Tetragonal CdSnGe2P4 from first principles

CdSnGe2P4 was modelled from CdZnGe2P4 (I-4) by replacing Zn by Sn.

How was it computed?
The geometry is from r2SCAN (our DFT code, 500 eV cutoff) under symmetry constraints. Values from PBEsol (our DFT code) and the machine-learned potential PET-OMat-S follow a separate relaxation.

Computing times, on virtual CPUs of a shared AMD EPYC server
Method | k-points | One run
r2SCAN (our DFT code) | 10×10×10 | 3.6 min on 1 CPU
r2SCAN (GPAW) | 10×10×10 | not given
PBEsol (our DFT code) | 10×10×10 | 2.7 min on 1 CPU
HLE17 (VASP) | 10×10×10 | not given
TPSS (VASP) | 10×10×10 | not given
HSE06 (our DFT code) | 10×10×10 | 2 min on 16 CPUs
PET-OMat-S | n/a | under 1 s on 1 CPU
One run is the wall time to compute the 8-atom cell from scratch, at fixed geometry with those k-points, plus any analysis of its bands, orbitals and charges, which differs between methods.

The cell's proportions changed by 23% as it relaxed. A machine-learned potential finds that this structure, once disturbed, distorts and gains at least 33 meV per atom. The formation energy's elemental references include orthorhombic P. The density of states is a broadened average over interpolated bands, and can be 20% or more from the value at the Fermi level itself.

What does the calculation predict?
Property | Method and value
Formation energy (eV/atom) | r2SCAN gives 0.055, PBEsol gives 0.070, PET-OMat-S gives 0.053
Volume per atom (Å³) | r2SCAN gives 23.03, PBEsol gives 22.52, PET-OMat-S gives 24.21
Density of states at E_F (states/eV per atom) | r2SCAN gives 0.29, PBEsol gives 0.33

It has no band gap in r2SCAN. It has none in HSE06 either.

What is known of its stability?
At 0 K, PET-OMat-S finds it unstable against strain. In r2SCAN it is unstable against its elements.

Where are the atoms?
data_CdSnGe2P4
_symmetry_space_group_name_H-M 'I-4'
_symmetry_Int_Tables_number 82
_cell_length_a 6.127
_cell_length_b 6.127
_cell_length_c 9.815
_cell_angle_alpha 90
_cell_angle_beta 90
_cell_angle_gamma 90
loop_
_atom_site_label
_atom_site_fract_x
_atom_site_fract_y
_atom_site_fract_z
P1 0.2143 0.2487 0.3741
Sn1 0.5 0 0.25
Ge1 0 0 0.5
Ge2 0 0.5 0.25
Cd1 0 0 0